Relaxed structures: Pb2ZrTiO6

One point defect at a time was put into Pb2ZrTiO6: O vacancy (next to 1 Ti); O vacancy (next to 1 Zr); Zr interstitial. The perfect cell has 30 atoms. Its lattice was held, and the atoms relaxed.

A neutral O vacancy (next to 1 Ti) in Pb2ZrTiO6 (I4mm), 30-atom cell, relaxed in PBE:
29
Lattice="-5.6234 0 0 0 -5.6234 0 2.8117 -2.8117 13.8097" pbc="T T T"
O -0.009 -5.63 0.087
Pb -2.807 -5.627 0.652
Pb -0.005 -2.808 0.652
O -4.263 -4.257 2.213
O -1.371 -4.263 2.228
O -4.257 -1.365 2.216
O -1.365 -1.37 2.23
Ti 0 -5.624 2.657
Zr -2.817 -2.815 2.674
O 0.015 -5.622 4.443
O -2.86 -2.82 4.593
Pb -2.825 -5.631 5.213
Pb 0.033 -2.823 5.21
O -4.186 -4.182 6.796
O -1.461 -4.184 6.811
O -4.186 -1.459 6.801
O -1.462 -1.456 6.818
Ti -2.807 -2.82 7.125
Zr -0.006 -5.632 7.321
O 0.013 -5.628 9.218
Pb -2.82 -5.607 9.876
Pb 0.025 -2.809 9.875
O -1.364 -6.98 11.505
O 1.36 -6.995 11.497
O -1.354 -4.254 11.5
O 1.377 -4.266 11.488
Ti -0.002 -5.624 11.953
Zr -2.804 -2.809 11.987
O 0.008 -5.617 13.738

A neutral O vacancy (next to 1 Zr) in Pb2ZrTiO6 (I4mm), 30-atom cell, relaxed in PBE:
29
Lattice="-5.6234 0 0 0 -5.6234 0 2.8117 -2.8117 13.8097" pbc="T T T"
O 0 -5.623 0.05
Pb -2.812 -5.623 0.668
Pb 0 -2.812 0.668
O -4.24 -4.24 2.266
O -1.384 -4.24 2.266
O -4.24 -1.384 2.266
O -1.384 -1.384 2.266
Ti 0 -5.623 2.696
Zr -2.812 -2.812 2.717
O 0 -5.623 4.454
Pb -2.812 -5.623 5.217
Pb 0 -2.812 5.217
O -4.172 -4.172 6.831
O -1.451 -4.172 6.831
O -4.172 -1.451 6.831
O -1.451 -1.451 6.831
Zr 0 -5.623 7.315
Ti -2.812 -2.812 7.335
O -2.812 -2.812 9.11
O 0 -5.623 9.229
Pb -2.812 -5.623 9.864
Pb 0 -2.812 9.864
O -1.371 -6.994 11.431
O 1.371 -6.994 11.431
O -1.371 -4.252 11.431
O 1.371 -4.252 11.431
Ti 0 -5.623 11.864
Zr -2.812 -2.812 11.93
O 0 -5.623 13.635

A neutral Zr interstitial in Pb2ZrTiO6 (I4mm), 30-atom cell, relaxed in PBE:
31
Lattice="-5.6234 0 0 0 -5.6234 0 2.8117 -2.8117 13.8097" pbc="T T T"
Pb -2.808 -4.551 0.793
Pb -0.243 -3.313 0.965
O -3.998 -1.268 2.132
O -1.124 -1.66 2.847
O -4.646 -4.121 3.044
Zr -2.882 -2.684 3.121
Ti -0.2 -5.601 3.255
O -1.69 -4.544 3.406
O 0.121 -5.918 5.014
O -3.127 -2.625 5.068
Pb -0.02 -2.848 5.27
Pb -2.883 -5.571 5.381
O -1.501 -4.206 6.843
O -1.529 -1.446 7.032
O 1.402 -4.201 7.056
Zr -0.04 -5.652 7.292
Ti -2.82 -2.822 7.334
O 1.376 -1.506 7.378
O -2.592 -2.989 9.144
O -0.226 -5.434 9.262
Pb 0.053 -2.844 9.444
Pb -2.763 -5.643 9.466
O 1.406 -7.012 10.998
O 1.414 -4.237 10.95
O -1.328 -6.999 11.148
Ti 0.102 -5.671 11.303
Zr -2.792 -2.81 11.474
O -1.336 -4.306 11.626
O 0.427 -5.438 13.131
O -2.63 -2.914 13.454
Zr -1.115 -4.249 13.8
